Relaxed structures: In2SnGeO7

In In2SnGeO7, every In atom was replaced by Al, Ga or Y. Each began in the structure of In2SnGeO7, and the atoms and the lattice relaxed within its symmetry.

In2SnGeO7 (Cm), relaxed in SG4 (VASP):
{"group": "Cm", "cell": {"a": 6.641, "b": 8.983, "c": 5.196, "beta": 100.75}, "sites": [["Ge", "2a", 0.2732, 0.5, 0.5909], ["In", "4b", 0.0029, 0.3047, 0.0007], ["O", "2a", 0.0646, 0.5, 0.3141], ["O", "2a", 0.3911, 0, 0.785], ["O", "2a", 0.4711, 0.5, 0.4203], ["O", "4b", 0.2497, 0.1882, 0.2088], ["O", "4b", 0.2656, 0.3374, 0.7808], ["Sn", "2a", 0.2637, 0, 0.4092]]}

Al2SnGeO7 (Cm), unstable to distortion according to a learned potential, relaxed in PBEsol (VASP):
{"group": "Cm", "cell": {"a": 6.613, "b": 7.711, "c": 5.288, "beta": 109.81}, "sites": [["Al", "4b", 0.4503, 0.1979, 0.0484], ["Ge", "2a", 0.3098, 0.5, 0.5792], ["O", "2a", 0.0448, 0.5, 0.3273], ["O", "2a", 0.436, 0, 0.8473], ["O", "2a", 0.4647, 0.5, 0.3708], ["O", "4b", 0.2175, 0.1993, 0.1733], ["O", "4b", 0.3165, 0.3061, 0.7401], ["Sn", "2a", 0.2763, 0, 0.4519]]}

Al2SnGeO7 (Cm), unstable to distortion according to a learned potential, relaxed in r2SCAN (VASP):
{"group": "Cm", "cell": {"a": 6.584, "b": 7.742, "c": 5.291, "beta": 110.06}, "sites": [["Al", "4b", 0.4502, 0.1962, 0.0458], ["Ge", "2a", 0.3101, 0.5, 0.5819], ["O", "2a", 0.0454, 0.5, 0.3269], ["O", "2a", 0.4336, 0, 0.8447], ["O", "2a", 0.4667, 0.5, 0.3779], ["O", "4b", 0.2174, 0.1994, 0.1721], ["O", "4b", 0.3163, 0.3077, 0.7426], ["Sn", "2a", 0.2764, 0, 0.4477]]}

Al2SnGeO7 (Cm), unstable to distortion according to a learned potential, relaxed in SG4 (VASP):
{"group": "Cm", "cell": {"a": 6.61, "b": 7.7, "c": 5.285, "beta": 109.82}, "sites": [["Al", "4b", 0.45, 0.1979, 0.0483], ["Ge", "2a", 0.3099, 0.5, 0.579], ["O", "2a", 0.0448, 0.5, 0.3276], ["O", "2a", 0.4362, 0, 0.8478], ["O", "2a", 0.4648, 0.5, 0.3709], ["O", "4b", 0.2172, 0.1993, 0.1729], ["O", "4b", 0.3167, 0.3061, 0.74], ["Sn", "2a", 0.2764, 0, 0.4522]]}

Ga2SnGeO7 (Cm), unstable to distortion according to a learned potential, relaxed in PBEsol (VASP):
{"group": "Cm", "cell": {"a": 6.698, "b": 7.84, "c": 5.381, "beta": 109.04}, "sites": [["Ga", "4b", 0.4523, 0.2021, 0.0457], ["Ge", "2a", 0.3063, 0.5, 0.5758], ["O", "2a", 0.0459, 0.5, 0.3343], ["O", "2a", 0.4398, 0, 0.8408], ["O", "2a", 0.4697, 0.5, 0.381], ["O", "4b", 0.22, 0.1951, 0.1815], ["O", "4b", 0.308, 0.3064, 0.7295], ["Sn", "2a", 0.2776, 0, 0.4547]]}

Ga2SnGeO7 (Cm), unstable to distortion according to a learned potential, relaxed in r2SCAN (VASP):
{"group": "Cm", "cell": {"a": 6.689, "b": 7.893, "c": 5.381, "beta": 109.29}, "sites": [["Ga", "4b", 0.4523, 0.2005, 0.0444], ["Ge", "2a", 0.307, 0.5, 0.5773], ["O", "2a", 0.0468, 0.5, 0.3338], ["O", "2a", 0.4353, 0, 0.8372], ["O", "2a", 0.4715, 0.5, 0.3862], ["O", "4b", 0.2201, 0.195, 0.1811], ["O", "4b", 0.3086, 0.309, 0.7322], ["Sn", "2a", 0.2774, 0, 0.45]]}

Ga2SnGeO7 (Cm), unstable to distortion according to a learned potential, relaxed in SG4 (VASP):
{"group": "Cm", "cell": {"a": 6.698, "b": 7.841, "c": 5.381, "beta": 109.08}, "sites": [["Ga", "4b", 0.4521, 0.202, 0.0455], ["Ge", "2a", 0.3065, 0.5, 0.5759], ["O", "2a", 0.0461, 0.5, 0.3345], ["O", "2a", 0.4394, 0, 0.8406], ["O", "2a", 0.47, 0.5, 0.3817], ["O", "4b", 0.2199, 0.195, 0.1812], ["O", "4b", 0.3082, 0.3067, 0.7297], ["Sn", "2a", 0.2777, 0, 0.4544]]}

Y2SnGeO7 (Cm), relaxed in HSE06 (VASP):
{"group": "Cm", "cell": {"a": 6.851, "b": 9.353, "c": 5.223, "beta": 101.46}, "sites": [["Ge", "2a", 0.2725, 0.5, 0.5907], ["O", "2a", 0.0694, 0.5, 0.3155], ["O", "2a", 0.3944, 0, 0.7687], ["O", "2a", 0.4773, 0.5, 0.4446], ["O", "4b", 0.2449, 0.1763, 0.2043], ["O", "4b", 0.269, 0.3465, 0.7848], ["Sn", "2a", 0.2577, 0, 0.4053], ["Y", "4b", 0.0003, 0.3053, 0.9985]]}

Y2SnGeO7 (Cm), relaxed in PBEsol (VASP):
{"group": "Cm", "cell": {"a": 6.857, "b": 9.293, "c": 5.205, "beta": 100.96}, "sites": [["Ge", "2a", 0.272, 0.5, 0.5874], ["O", "2a", 0.0672, 0.5, 0.3124], ["O", "2a", 0.3933, 0, 0.7753], ["O", "2a", 0.4727, 0.5, 0.4274], ["O", "4b", 0.248, 0.1802, 0.2101], ["O", "4b", 0.2686, 0.3449, 0.7843], ["Sn", "2a", 0.2596, 0, 0.4085], ["Y", "4b", 0.0009, 0.3034, 0]]}

Y2SnGeO7 (Cm), relaxed in r2SCAN (VASP):
{"group": "Cm", "cell": {"a": 6.879, "b": 9.325, "c": 5.22, "beta": 101.03}, "sites": [["Ge", "2a", 0.2725, 0.5, 0.5865], ["O", "2a", 0.0681, 0.5, 0.3144], ["O", "2a", 0.391, 0, 0.7737], ["O", "2a", 0.4749, 0.5, 0.4328], ["O", "4b", 0.2476, 0.1792, 0.2102], ["O", "4b", 0.2685, 0.3459, 0.7826], ["Sn", "2a", 0.2594, 0, 0.4081], ["Y", "4b", 0.001, 0.3036, 0.9995]]}

Y2SnGeO7 (Cm), relaxed in SG4 (VASP):
{"group": "Cm", "cell": {"a": 6.851, "b": 9.309, "c": 5.208, "beta": 101.01}, "sites": [["Ge", "2a", 0.272, 0.5, 0.5886], ["O", "2a", 0.0675, 0.5, 0.313], ["O", "2a", 0.3937, 0, 0.7746], ["O", "2a", 0.4733, 0.5, 0.4302], ["O", "4b", 0.2475, 0.1797, 0.2088], ["O", "4b", 0.2686, 0.3451, 0.7846], ["Sn", "2a", 0.2597, 0, 0.4078], ["Y", "4b", 0.0008, 0.3037, 0.9996]]}

Ga2SnGeO7 (Cm), held on the lattice of In2SnGeO7, relaxed in HSE06 (VASP):
{"group": "Cm", "cell": {"a": 6.628, "b": 8.997, "c": 5.21, "beta": 101.38}, "sites": [["Ga", "4b", 0.4663, 0.2027, 0.0069], ["Ge", "2a", 0.2902, 0.5, 0.6011], ["O", "2a", 0.0621, 0.5, 0.3405], ["O", "2a", 0.4148, 0, 0.812], ["O", "2a", 0.479, 0.5, 0.4163], ["O", "4b", 0.2259, 0.1877, 0.1753], ["O", "4b", 0.2999, 0.3331, 0.7756], ["Sn", "2a", 0.2697, 0, 0.4145]]}

Ga2SnGeO7 (Cm), held on the lattice of In2SnGeO7, relaxed in PBEsol (VASP):
{"group": "Cm", "cell": {"a": 6.647, "b": 8.961, "c": 5.195, "beta": 100.77}, "sites": [["Ga", "4b", 0.4742, 0.2014, 0.0066], ["Ge", "2a", 0.2851, 0.5, 0.6031], ["O", "2a", 0.0625, 0.5, 0.331], ["O", "2a", 0.4203, 0, 0.8103], ["O", "2a", 0.4753, 0.5, 0.4147], ["O", "4b", 0.2287, 0.1881, 0.1769], ["O", "4b", 0.2913, 0.3302, 0.7793], ["Sn", "2a", 0.2684, 0, 0.4155]]}

Ga2SnGeO7 (Cm), held on the lattice of In2SnGeO7, relaxed in r2SCAN (VASP):
{"group": "Cm", "cell": {"a": 6.654, "b": 8.963, "c": 5.205, "beta": 101.06}, "sites": [["Ga", "4b", 0.4699, 0.202, 0.0089], ["Ge", "2a", 0.2883, 0.5, 0.6001], ["O", "2a", 0.0616, 0.5, 0.3362], ["O", "2a", 0.4164, 0, 0.8131], ["O", "2a", 0.4761, 0.5, 0.411], ["O", "4b", 0.2269, 0.1885, 0.1771], ["O", "4b", 0.2975, 0.3311, 0.7755], ["Sn", "2a", 0.2689, 0, 0.4166]]}

Ga2SnGeO7 (Cm), held on the lattice of In2SnGeO7, relaxed in SG4 (VASP):
{"group": "Cm", "cell": {"a": 6.641, "b": 8.982, "c": 5.196, "beta": 100.75}, "sites": [["Ga", "4b", 0.4745, 0.2013, 0.0048], ["Ge", "2a", 0.2846, 0.5, 0.6043], ["O", "2a", 0.0632, 0.5, 0.3311], ["O", "2a", 0.4203, 0, 0.8089], ["O", "2a", 0.4765, 0.5, 0.4189], ["O", "4b", 0.2289, 0.1876, 0.1761], ["O", "4b", 0.29, 0.3307, 0.7806], ["Sn", "2a", 0.2687, 0, 0.4139]]}
